Relaxed structures: W2Ru5Ir

One point defect at a time was put into W2Ru5Ir: Ru vacancy (next to 8 Ru and 4 W); Ru-on-W antisite. The perfect cell has 32 atoms. Its lattice was held, and the atoms relaxed.

W2Ru5Ir (I4/mmm), relaxed in r2SCAN:
{"group": "I4/mmm", "cell": {"a": 5.43, "c": 7.667}, "sites": [["Ir", "2b", 0, 0, 0.5], ["Ru", "2a", 0, 0, 0], ["Ru", "8f", 0.25, 0.25, 0.25], ["W", "4c", 0, 0.5, 0]]}

W2Ru5Ir (I4/mmm), relaxed in PBEsol:
{"group": "I4/mmm", "cell": {"a": 5.41, "c": 7.633}, "sites": [["Ir", "2b", 0, 0, 0.5], ["Ru", "2a", 0, 0, 0], ["Ru", "8f", 0.25, 0.25, 0.25], ["W", "4c", 0, 0.5, 0]]}

A neutral Ru vacancy (next to 8 Ru and 4 W) in W2Ru5Ir (I4/mmm), 32-atom cell, relaxed in r2SCAN:
{"group": "I4/mmm", "cell": {"a": 7.68, "c": 15.335}, "sites": [["Ir", "4c", 0, 0.5, 0], ["Ir", "4e", 0, 0, 0.2487], ["Ru", "2b", 0, 0, 0.5], ["Ru", "4d", 0, 0.5, 0.25], ["Ru", "16n", 0, 0.248, 0.1242], ["Ru", "16n", 0, 0.2494, 0.3756], ["W", "8f", 0.25, 0.25, 0.25], ["W", "8h", 0.2478, 0.2478, 0]]}

A neutral Ru vacancy (next to 8 Ru and 4 W) in W2Ru5Ir (I4/mmm), 32-atom cell, relaxed in PBEsol:
{"group": "I4/mmm", "cell": {"a": 7.651, "c": 15.266}, "sites": [["Ir", "4c", 0, 0.5, 0], ["Ir", "4e", 0, 0, 0.2489], ["Ru", "2b", 0, 0, 0.5], ["Ru", "4d", 0, 0.5, 0.25], ["Ru", "16n", 0, 0.2481, 0.1244], ["Ru", "16n", 0, 0.2494, 0.3757], ["W", "8f", 0.25, 0.25, 0.25], ["W", "8h", 0.2472, 0.2472, 0]]}

A neutral Ru-on-W antisite in W2Ru5Ir (I4/mmm), 32-atom cell, relaxed in r2SCAN:
{"group": "Fmmm", "cell": {"a": 10.861, "b": 10.861, "c": 15.335}, "sites": [["Ir", "8c", 0, 0.25, 0.25], ["Ir", "8g", 0.2483, 0, 0.5], ["Ru", "4b", 0, 0, 0.5], ["Ru", "8d", 0.25, 0, 0.25], ["Ru", "8h", 0, 0.2478, 0.5], ["Ru", "32p", 0.1241, 0.1238, 0.3759], ["Ru", "32p", 0.1248, 0.1251, 0.1249], ["W", "4a", 0, 0, 0], ["W", "8e", 0.25, 0.25, 0], ["W", "8f", 0.25, 0.25, 0.25], ["W", "8i", 0, 0, 0.2484]]}

A neutral Ru-on-W antisite in W2Ru5Ir (I4/mmm), 32-atom cell, relaxed in PBEsol:
{"group": "Fmmm", "cell": {"a": 10.82, "b": 10.82, "c": 15.266}, "sites": [["Ir", "8c", 0, 0.25, 0.25], ["Ir", "8g", 0.2484, 0, 0.5], ["Ru", "4b", 0, 0, 0.5], ["Ru", "8d", 0.25, 0, 0.25], ["Ru", "8h", 0, 0.2479, 0.5], ["Ru", "32p", 0.1241, 0.1239, 0.3759], ["Ru", "32p", 0.1249, 0.1251, 0.1249], ["W", "4a", 0, 0, 0], ["W", "8e", 0.25, 0.25, 0], ["W", "8f", 0.25, 0.25, 0.25], ["W", "8i", 0, 0, 0.2486]]}
